Relaxed structures: Sr3Ag9Zn2

The amount of Ca in Sr3Ag9Zn2 was varied, by putting it in place of one Sr atom (16-fold site) in cells of 42 and 28 atoms. In each cell the atoms and the lattice relaxed.

Sr3Ag9Zn2 (Immm), relaxed in PBEsol:
{"group": "Immm", "cell": {"a": 4.606, "b": 9.943, "c": 13.169}, "sites": [["Ag", "2d", 0, 0.5, 0], ["Ag", "8l", 0, 0.2769, 0.1166], ["Ag", "8l", 0, 0.3556, 0.323], ["Sr", "2a", 0, 0, 0], ["Sr", "4i", 0, 0, 0.3112], ["Zn", "4h", 0, 0.2278, 0.5]]}

Sr3Ag9Zn2 (Immm), relaxed in HSE06:
{"group": "Immm", "cell": {"a": 4.731, "b": 10.114, "c": 13.542}, "sites": [["Ag", "2d", 0, 0.5, 0], ["Ag", "8l", 0, 0.2772, 0.1167], ["Ag", "8l", 0, 0.3539, 0.3233], ["Sr", "2a", 0, 0, 0], ["Sr", "4i", 0, 0, 0.3106], ["Zn", "4h", 0, 0.2283, 0.5]]}

Sr3Ag9Zn2 (Immm), relaxed in HISS:
{"group": "Immm", "cell": {"a": 4.736, "b": 10.128, "c": 13.547}, "sites": [["Ag", "2d", 0, 0.5, 0], ["Ag", "8l", 0, 0.2766, 0.1155], ["Ag", "8l", 0, 0.3526, 0.3221], ["Sr", "2a", 0, 0, 0], ["Sr", "4i", 0, 0, 0.3114], ["Zn", "4h", 0, 0.2299, 0.5]]}

Ca substituting for Sr (16-fold site) in Sr3Ag9Zn2 (Immm), 11.1% Ca, relaxed in r2SCAN:
{"group": "Immm", "cell": {"a": 10.037, "b": 13.344, "c": 13.929}, "sites": [["Ag", "2b", 0, 0.5, 0.5], ["Ag", "4j", 0, 0.5, 0.1231], ["Ag", "8n", 0.1445, 0.1762, 0.5], ["Ag", "8n", 0.2291, 0.3848, 0.5], ["Ag", "16o", 0.1438, 0.1773, 0.1698], ["Ag", "16o", 0.2192, 0.3853, 0.1676], ["Ca", "2a", 0, 0, 0], ["Sr", "4g", 0, 0.2969, 0], ["Sr", "4i", 0, 0, 0.3378], ["Sr", "8l", 0, 0.3169, 0.3337], ["Zn", "4f", 0.2205, 0.5, 0], ["Zn", "8m", 0.2424, 0.5, 0.3357]]}

Ca substituting for Sr (16-fold site) in Sr3Ag9Zn2 (Immm), 11.1% Ca, relaxed in PBEsol:
{"group": "Immm", "cell": {"a": 9.913, "b": 13.198, "c": 13.776}, "sites": [["Ag", "2b", 0, 0.5, 0.5], ["Ag", "4j", 0, 0.5, 0.1229], ["Ag", "8n", 0.1451, 0.1778, 0.5], ["Ag", "8n", 0.2293, 0.3852, 0.5], ["Ag", "16o", 0.1447, 0.1789, 0.1699], ["Ag", "16o", 0.2196, 0.3859, 0.1675], ["Ca", "2a", 0, 0, 0], ["Sr", "4g", 0, 0.2969, 0], ["Sr", "4i", 0, 0, 0.3379], ["Sr", "8l", 0, 0.3171, 0.3337], ["Zn", "4f", 0.221, 0.5, 0], ["Zn", "8m", 0.2423, 0.5, 0.3354]]}

Ca substituting for Sr (16-fold site) in Sr3Ag9Zn2 (Immm), 11.1% Ca, relaxed in HSE06:
{"group": "Immm", "cell": {"a": 10.117, "b": 13.56, "c": 14.104}, "sites": [["Ag", "2b", 0, 0.5, 0.5], ["Ag", "4j", 0, 0.5, 0.1274], ["Ag", "8n", 0.1458, 0.1771, 0.5], ["Ag", "8n", 0.2288, 0.3852, 0.5], ["Ag", "16o", 0.1452, 0.1779, 0.1694], ["Ag", "16o", 0.2198, 0.3852, 0.1675], ["Ca", "2a", 0, 0, 0], ["Sr", "4g", 0, 0.2981, 0], ["Sr", "4i", 0, 0, 0.3375], ["Sr", "8l", 0, 0.3158, 0.3337], ["Zn", "4f", 0.22, 0.5, 0], ["Zn", "8m", 0.2409, 0.5, 0.3354]]}

Ca substituting for Sr (16-fold site) in Sr3Ag9Zn2 (Immm), 16.7% Ca, relaxed in r2SCAN:
{"group": "C2/m", "cell": {"a": 14.028, "b": 10.019, "c": 9.344, "beta": 109.38}, "sites": [["Ag", "2b", 0, 0.5, 0], ["Ag", "2d", 0, 0.5, 0.5], ["Ag", "8j", 0.1144, 0.2722, 0.0571], ["Ag", "8j", 0.1179, 0.2768, 0.559], ["Ag", "8j", 0.1749, 0.1424, 0.3368], ["Ag", "8j", 0.1771, 0.1438, 0.8387], ["Ca", "2a", 0, 0, 0], ["Sr", "2c", 0, 0, 0.5], ["Sr", "4i", 0.1873, 0.5, 0.3425], ["Sr", "4i", 0.189, 0.5, 0.8449], ["Zn", "8j", 0.0007, 0.2676, 0.7503]]}

Ca substituting for Sr (16-fold site) in Sr3Ag9Zn2 (Immm), 16.7% Ca, relaxed in PBEsol:
{"group": "C2/m", "cell": {"a": 13.881, "b": 9.9, "c": 9.235, "beta": 109.41}, "sites": [["Ag", "2b", 0, 0.5, 0], ["Ag", "2d", 0, 0.5, 0.5], ["Ag", "8j", 0.1139, 0.2719, 0.0569], ["Ag", "8j", 0.1172, 0.2762, 0.5586], ["Ag", "8j", 0.1764, 0.1431, 0.3377], ["Ag", "8j", 0.1786, 0.1445, 0.8395], ["Ca", "2a", 0, 0, 0], ["Sr", "2c", 0, 0, 0.5], ["Sr", "4i", 0.1874, 0.5, 0.3425], ["Sr", "4i", 0.1889, 0.5, 0.8448], ["Zn", "8j", 0.0006, 0.2686, 0.75]]}

Ca substituting for Sr (16-fold site) in Sr3Ag9Zn2 (Immm), 16.7% Ca, relaxed in HSE06:
{"group": "C2/m", "cell": {"a": 14.237, "b": 10.097, "c": 9.477, "beta": 109.37}, "sites": [["Ag", "2b", 0, 0.5, 0], ["Ag", "2d", 0, 0.5, 0.5], ["Ag", "8j", 0.1137, 0.2718, 0.057], ["Ag", "8j", 0.1171, 0.2765, 0.5588], ["Ag", "8j", 0.1762, 0.1442, 0.3378], ["Ag", "8j", 0.1783, 0.1457, 0.8394], ["Ca", "2a", 0, 0, 0], ["Sr", "2c", 0, 0, 0.5], ["Sr", "4i", 0.1877, 0.5, 0.3426], ["Sr", "4i", 0.1894, 0.5, 0.845], ["Zn", "8j", 0.0006, 0.2674, 0.7502]]}

Ca substituting for Sr (16-fold site) in Sr3Ag9Zn2 (Immm), 16.7% Ca, relaxed in HISS:
{"group": "C2/m", "cell": {"a": 14.25, "b": 10.111, "c": 9.486, "beta": 109.37}, "sites": [["Ag", "2b", 0, 0.5, 0], ["Ag", "2d", 0, 0.5, 0.5], ["Ag", "8j", 0.1128, 0.2714, 0.0567], ["Ag", "8j", 0.1159, 0.276, 0.5582], ["Ag", "8j", 0.1775, 0.1454, 0.3385], ["Ag", "8j", 0.1794, 0.1469, 0.84], ["Ca", "2a", 0, 0, 0], ["Sr", "2c", 0, 0, 0.5], ["Sr", "4i", 0.1867, 0.5, 0.3421], ["Sr", "4i", 0.1884, 0.5, 0.8445], ["Zn", "8j", 0.0005, 0.2654, 0.7503]]}
